Relaxed structures: InGa2AlN2P2

In InGa2AlN2P2, every P atom was replaced by As or Sb. Each began in the structure of InGa2AlN2P2, and the atoms and the lattice relaxed within its symmetry.

InGa2AlN2P2 (Pm), relaxed in r2SCAN+SOC:
{"group": "Pm", "cell": {"a": 6.234, "b": 3.544, "c": 6.241, "beta": 108.16}, "sites": [["Al", "1b", 0.5229, 0.5, 0.4652], ["Ga", "1a", 0.4783, 0, 0.0178], ["Ga", "1b", 0.0218, 0.5, 0.9874], ["In", "1a", 0.9749, 0, 0.5312], ["N", "1a", 0.1373, 0, 0.9], ["N", "1a", 0.5985, 0, 0.3659], ["P", "1b", 0.1396, 0.5, 0.368], ["P", "1b", 0.6268, 0.5, 0.8645]]}

InGa2AlN2P2 (Pm), relaxed in HISS:
{"group": "Pm", "cell": {"a": 6.192, "b": 3.527, "c": 6.199, "beta": 108.32}, "sites": [["Al", "1b", 0.5226, 0.5, 0.4658], ["Ga", "1a", 0.4775, 0, 0.0185], ["Ga", "1b", 0.0223, 0.5, 0.9868], ["In", "1a", 0.9758, 0, 0.5298], ["N", "1a", 0.1361, 0, 0.8982], ["N", "1a", 0.6006, 0, 0.3666], ["P", "1b", 0.1387, 0.5, 0.3684], ["P", "1b", 0.6264, 0.5, 0.8658]]}

InGa2AlN2As2 (Pm), relaxed in r2SCAN:
{"group": "Pm", "cell": {"a": 6.392, "b": 3.566, "c": 6.402, "beta": 108.28}, "sites": [["Al", "1b", 0.5276, 0.5, 0.4584], ["As", "1b", 0.1404, 0.5, 0.3701], ["As", "1b", 0.6277, 0.5, 0.8606], ["Ga", "1a", 0.4736, 0, 0.021], ["Ga", "1b", 0.0262, 0.5, 0.9848], ["In", "1a", 0.9675, 0, 0.5407], ["N", "1a", 0.1396, 0, 0.9021], ["N", "1a", 0.5974, 0, 0.3623]]}

InGa2AlN2As2 (Pm), relaxed in PBEsol:
{"group": "Pm", "cell": {"a": 6.419, "b": 3.518, "c": 6.435, "beta": 108.47}, "sites": [["Al", "1b", 0.5294, 0.5, 0.4568], ["As", "1b", 0.1419, 0.5, 0.3711], ["As", "1b", 0.6285, 0.5, 0.858], ["Ga", "1a", 0.4713, 0, 0.0221], ["Ga", "1b", 0.026, 0.5, 0.9859], ["In", "1a", 0.9655, 0, 0.5438], ["N", "1a", 0.1399, 0, 0.9031], ["N", "1a", 0.5974, 0, 0.3591]]}

InGa2AlN2As2 (Pm), relaxed in r2SCAN+SOC:
{"group": "Pm", "cell": {"a": 6.391, "b": 3.567, "c": 6.4, "beta": 108.28}, "sites": [["Al", "1b", 0.5275, 0.5, 0.4584], ["As", "1b", 0.1403, 0.5, 0.3701], ["As", "1b", 0.6277, 0.5, 0.8607], ["Ga", "1a", 0.4736, 0, 0.021], ["Ga", "1b", 0.0262, 0.5, 0.9848], ["In", "1a", 0.9677, 0, 0.5406], ["N", "1a", 0.1396, 0, 0.9021], ["N", "1a", 0.5974, 0, 0.3623]]}

InGa2AlN2As2 (Pm), relaxed in HSE06:
{"group": "Pm", "cell": {"a": 6.376, "b": 3.582, "c": 6.385, "beta": 108.23}, "sites": [["Al", "1b", 0.5279, 0.5, 0.4589], ["As", "1b", 0.1402, 0.5, 0.3708], ["As", "1b", 0.6272, 0.5, 0.8613], ["Ga", "1a", 0.4727, 0, 0.0214], ["Ga", "1b", 0.0266, 0.5, 0.9843], ["In", "1a", 0.9686, 0, 0.5391], ["N", "1a", 0.1381, 0, 0.9006], ["N", "1a", 0.5987, 0, 0.3636]]}

InGa2AlN2As2 (Pm), relaxed in HISS:
{"group": "Pm", "cell": {"a": 6.316, "b": 3.58, "c": 6.325, "beta": 108.18}, "sites": [["Al", "1b", 0.5269, 0.5, 0.459], ["As", "1b", 0.1389, 0.5, 0.371], ["As", "1b", 0.627, 0.5, 0.8627], ["Ga", "1a", 0.4731, 0, 0.0213], ["Ga", "1b", 0.0269, 0.5, 0.9847], ["In", "1a", 0.9701, 0, 0.5373], ["N", "1a", 0.1377, 0, 0.9001], ["N", "1a", 0.5994, 0, 0.364]]}

InGa2AlN2Sb2 (Pm), relaxed in PBEsol:
{"group": "Pm", "cell": {"a": 7.277, "b": 3.161, "c": 7.282, "beta": 108.81}, "sites": [["Al", "1b", 0.5886, 0.5, 0.4459], ["Ga", "1a", 0.9804, 0, 0.5726], ["Ga", "1b", 0.9808, 0.5, 0.9565], ["In", "1a", 0.391, 0, 0.0526], ["N", "1a", 0.0751, 0, 0.8536], ["N", "1a", 0.7107, 0, 0.4354], ["Sb", "1b", 0.1752, 0.5, 0.3567], ["Sb", "1b", 0.5982, 0.5, 0.8266]]}

InGa2AlN2Sb2 (Pm), relaxed in r2SCAN+SOC:
{"group": "Pm", "cell": {"a": 7.321, "b": 3.174, "c": 7.323, "beta": 108.94}, "sites": [["Al", "1b", 0.5485, 0.5, 0.4117], ["Ga", "1a", 0.4306, 0, 0.023], ["Ga", "1b", 0.0465, 0.5, 0.0159], ["In", "1a", 0.9499, 0, 0.6076], ["N", "1a", 0.1501, 0, 0.9249], ["N", "1a", 0.5598, 0, 0.2926], ["Sb", "1b", 0.1694, 0.5, 0.3961], ["Sb", "1b", 0.6453, 0.5, 0.8281]]}

InGa2AlN2Sb2 (Pm), relaxed in HSE06:
{"group": "Pm", "cell": {"a": 7.366, "b": 3.158, "c": 7.38, "beta": 108.82}, "sites": [["Al", "1b", 0.5917, 0.5, 0.4609], ["Ga", "1a", 0.9745, 0, 0.5676], ["Ga", "1b", 0.9846, 0.5, 0.9479], ["In", "1a", 0.3884, 0, 0.052], ["N", "1a", 0.0739, 0, 0.8448], ["N", "1a", 0.7073, 0, 0.4417], ["Sb", "1b", 0.173, 0.5, 0.3518], ["Sb", "1b", 0.6067, 0.5, 0.8332]]}

InGa2AlN2Sb2 (Pm), relaxed in HISS:
{"group": "Pm", "cell": {"a": 7.328, "b": 3.142, "c": 7.331, "beta": 108.77}, "sites": [["Al", "1b", 0.5422, 0.5, 0.4077], ["Ga", "1a", 0.4313, 0, 0.0245], ["Ga", "1b", 0.0503, 0.5, 0.0157], ["In", "1a", 0.9518, 0, 0.613], ["N", "1a", 0.1543, 0, 0.9276], ["N", "1a", 0.5554, 0, 0.2903], ["Sb", "1b", 0.1678, 0.5, 0.393], ["Sb", "1b", 0.6467, 0.5, 0.828]]}

InGa2AlN2As2 (Pm), held on the lattice of InGa2AlN2P2, relaxed in r2SCAN:
{"group": "Pm", "cell": {"a": 6.233, "b": 3.545, "c": 6.24, "beta": 108.14}, "sites": [["Al", "1b", 0.5272, 0.5, 0.4541], ["As", "1b", 0.1386, 0.5, 0.3751], ["As", "1b", 0.6291, 0.5, 0.8579], ["Ga", "1a", 0.4757, 0, 0.0184], ["Ga", "1b", 0.0292, 0.5, 0.9872], ["In", "1a", 0.9643, 0, 0.543], ["N", "1a", 0.1411, 0, 0.9053], ["N", "1a", 0.5949, 0, 0.3591]]}

InGa2AlN2As2 (Pm), held on the lattice of InGa2AlN2P2, relaxed in PBEsol:
{"group": "Pm", "cell": {"a": 6.229, "b": 3.526, "c": 6.241, "beta": 108.22}, "sites": [["Al", "1b", 0.5299, 0.5, 0.4508], ["As", "1b", 0.1401, 0.5, 0.3785], ["As", "1b", 0.6291, 0.5, 0.8547], ["Ga", "1a", 0.4747, 0, 0.0167], ["Ga", "1b", 0.0291, 0.5, 0.9893], ["In", "1a", 0.9617, 0, 0.547], ["N", "1a", 0.141, 0, 0.9076], ["N", "1a", 0.5944, 0, 0.3554]]}

InGa2AlN2As2 (Pm), held on the lattice of InGa2AlN2P2, relaxed in r2SCAN+SOC:
{"group": "Pm", "cell": {"a": 6.233, "b": 3.544, "c": 6.24, "beta": 108.15}, "sites": [["Al", "1b", 0.5273, 0.5, 0.4542], ["As", "1b", 0.1387, 0.5, 0.375], ["As", "1b", 0.629, 0.5, 0.858], ["Ga", "1a", 0.4756, 0, 0.0185], ["Ga", "1b", 0.029, 0.5, 0.987], ["In", "1a", 0.9645, 0, 0.5429], ["N", "1a", 0.141, 0, 0.9052], ["N", "1a", 0.5949, 0, 0.3592]]}

InGa2AlN2As2 (Pm), held on the lattice of InGa2AlN2P2, relaxed in HSE06:
{"group": "Pm", "cell": {"a": 6.23, "b": 3.546, "c": 6.236, "beta": 108.21}, "sites": [["Al", "1b", 0.5278, 0.5, 0.4546], ["As", "1b", 0.1388, 0.5, 0.3755], ["As", "1b", 0.6286, 0.5, 0.8583], ["Ga", "1a", 0.4745, 0, 0.0191], ["Ga", "1b", 0.0293, 0.5, 0.9865], ["In", "1a", 0.965, 0, 0.5419], ["N", "1a", 0.1397, 0, 0.9038], ["N", "1a", 0.5962, 0, 0.3602]]}

InGa2AlN2As2 (Pm), held on the lattice of InGa2AlN2P2, relaxed in HISS:
{"group": "Pm", "cell": {"a": 6.19, "b": 3.529, "c": 6.197, "beta": 108.28}, "sites": [["Al", "1b", 0.5268, 0.5, 0.4558], ["As", "1b", 0.1379, 0.5, 0.3746], ["As", "1b", 0.6284, 0.5, 0.8601], ["Ga", "1a", 0.4747, 0, 0.0196], ["Ga", "1b", 0.0291, 0.5, 0.9863], ["In", "1a", 0.9666, 0, 0.54], ["N", "1a", 0.1392, 0, 0.9026], ["N", "1a", 0.5974, 0, 0.3612]]}
